Relaxed structures: SiSe2

Biaxial strain was applied to SiSe2 in the (001) plane. Positive strain is tensile. The atoms and the rest of the lattice relaxed, so that the only stress is the imposed one.

SiSe2 (Ibam), relaxed in PBEsol+D3 (SIESTA) (doubtful: it relaxed to a cell whose proportions differ from the given one's by over 8%):
{"group": "Ibam", "cell": {"a": 5.871, "b": 8.935, "c": 5.852}, "sites": [["Se", "8j", 0.2298, 0.1305, 0], ["Si", "4a", 0, 0, 0.25]]}

SiSe2 (Ibam), -1.5% biaxial strain in the (001) plane, relaxed in r2SCAN+rVV10 (VASP):
{"group": "C2/c", "cell": {"a": 11.096, "b": 5.897, "c": 5.854, "beta": 121.83}, "sites": [["Se", "8f", 0.1254, 0.2194, 0.6254], ["Si", "4e", 0, 0, 0.25]]}

SiSe2 (Ibam), -1.5% biaxial strain in the (001) plane, relaxed in PBEsol+D3 (SIESTA) (doubtful: it relaxed to a cell whose proportions differ from the given one's by over 8%):
{"group": "C2/c", "cell": {"a": 10.568, "b": 5.782, "c": 5.863, "beta": 123.62}, "sites": [["Se", "8f", 0.1312, 0.2342, 0.631], ["Si", "4e", 0, 0.0001, 0.75]]}

SiSe2 (Ibam), -0.75% biaxial strain in the (001) plane, relaxed in r2SCAN+D3(BJ) (VASP):
{"group": "Ibam", "cell": {"a": 5.9, "b": 9.599, "c": 5.841}, "sites": [["Se", "8j", 0.2175, 0.1242, 0], ["Si", "4a", 0, 0, 0.25]]}

SiSe2 (Ibam), -0.75% biaxial strain in the (001) plane, relaxed in rev-vdW-DF2 (VASP):
{"group": "Ibam", "cell": {"a": 5.923, "b": 9.346, "c": 5.899}, "sites": [["Se", "8j", 0.2223, 0.1272, 0], ["Si", "4a", 0, 0, 0.25]]}

SiSe2 (Ibam), -0.75% biaxial strain in the (001) plane, relaxed in r2SCAN+rVV10 (VASP):
{"group": "Ibam", "cell": {"a": 5.941, "b": 9.498, "c": 5.851}, "sites": [["Se", "8j", 0.2173, 0.1249, 0], ["Si", "4a", 0, 0, 0.25]]}

SiSe2 (Ibam), -0.75% biaxial strain in the (001) plane, relaxed in PBEsol+D3 (SIESTA) (doubtful: it relaxed to a cell whose proportions differ from the given one's by over 8%):
{"group": "C2/c", "cell": {"a": 10.622, "b": 5.826, "c": 5.858, "beta": 123.41}, "sites": [["Se", "8f", 0.1309, 0.2321, 0.6307], ["Si", "4e", 0, 0, 0.75]]}

SiSe2 (Ibam), +0.75% biaxial strain in the (001) plane, relaxed in r2SCAN+D3(BJ) (VASP):
{"group": "Ibam", "cell": {"a": 5.989, "b": 9.744, "c": 5.837}, "sites": [["Se", "8j", 0.2135, 0.1231, 0], ["Si", "4a", 0, 0, 0.25]]}

SiSe2 (Ibam), +0.75% biaxial strain in the (001) plane, relaxed in rev-vdW-DF2 (VASP):
{"group": "Ibam", "cell": {"a": 6.013, "b": 9.487, "c": 5.895}, "sites": [["Se", "8j", 0.2181, 0.1262, 0], ["Si", "4a", 0, 0, 0.25]]}

SiSe2 (Ibam), +0.75% biaxial strain in the (001) plane, relaxed in r2SCAN+rVV10 (VASP):
{"group": "Ibam", "cell": {"a": 6.031, "b": 9.642, "c": 5.847}, "sites": [["Se", "8j", 0.2131, 0.1239, 0], ["Si", "4a", 0, 0, 0.25]]}

SiSe2 (Ibam), +0.75% biaxial strain in the (001) plane, relaxed in PBEsol+D3 (SIESTA) (doubtful: it relaxed to a cell whose proportions differ from the given one's by over 8%):
{"group": "C2/c", "cell": {"a": 10.729, "b": 5.914, "c": 5.848, "beta": 122.97}, "sites": [["Se", "8f", 0.1301, 0.2275, 0.1299], ["Si", "4e", 0, 0, 0.25]]}

SiSe2 (Ibam), +1.5% biaxial strain in the (001) plane, relaxed in r2SCAN+rVV10 (VASP):
{"group": "Ibam", "cell": {"a": 6.076, "b": 9.714, "c": 5.845}, "sites": [["Se", "8j", 0.2111, 0.1234, 0], ["Si", "4a", 0, 0, 0.25]]}

SiSe2 (Ibam), +1.5% biaxial strain in the (001) plane, relaxed in PBEsol+D3 (SIESTA) (doubtful: it relaxed to a cell whose proportions differ from the given one's by over 8%):
{"group": "C2/c", "cell": {"a": 10.781, "b": 5.958, "c": 5.844, "beta": 122.74}, "sites": [["Se", "8f", 0.1297, 0.2254, 0.1294], ["Si", "4e", 0, 0, 0.25]]}

SiSe2 (Ibam), +1.5% biaxial strain in the (001) plane, other dimensions held, relaxed in r2SCAN+D3(BJ) (VASP):
{"group": "Ibam", "cell": {"a": 6.033, "b": 9.816, "c": 5.839}, "sites": [["Se", "8j", 0.2114, 0.1225, 0], ["Si", "4a", 0, 0, 0.25]]}

SiSe2 (Ibam), +1.5% biaxial strain in the (001) plane, other dimensions held, relaxed in rev-vdW-DF2 (VASP):
{"group": "Ibam", "cell": {"a": 6.057, "b": 9.558, "c": 5.894}, "sites": [["Se", "8j", 0.216, 0.1257, 0], ["Si", "4a", 0, 0, 0.25]]}

SiSe2 (Ibam), +1.5% biaxial strain in the (001) plane, other dimensions held, relaxed in r2SCAN+rVV10 (VASP):
{"group": "Ibam", "cell": {"a": 6.076, "b": 9.714, "c": 5.849}, "sites": [["Se", "8j", 0.2111, 0.1234, 0], ["Si", "4a", 0, 0, 0.25]]}

SiSe2 (Ibam), +1.5% biaxial strain in the (001) plane, other dimensions held, relaxed in PBEsol+D3 (SIESTA) (doubtful: it relaxed to a cell whose proportions differ from the given one's by over 8%):
{"group": "Ibam", "cell": {"a": 5.958, "b": 9.068, "c": 5.852}, "sites": [["Se", "8j", 0.2253, 0.1296, 0], ["Si", "4a", 0, 0, 0.25]]}
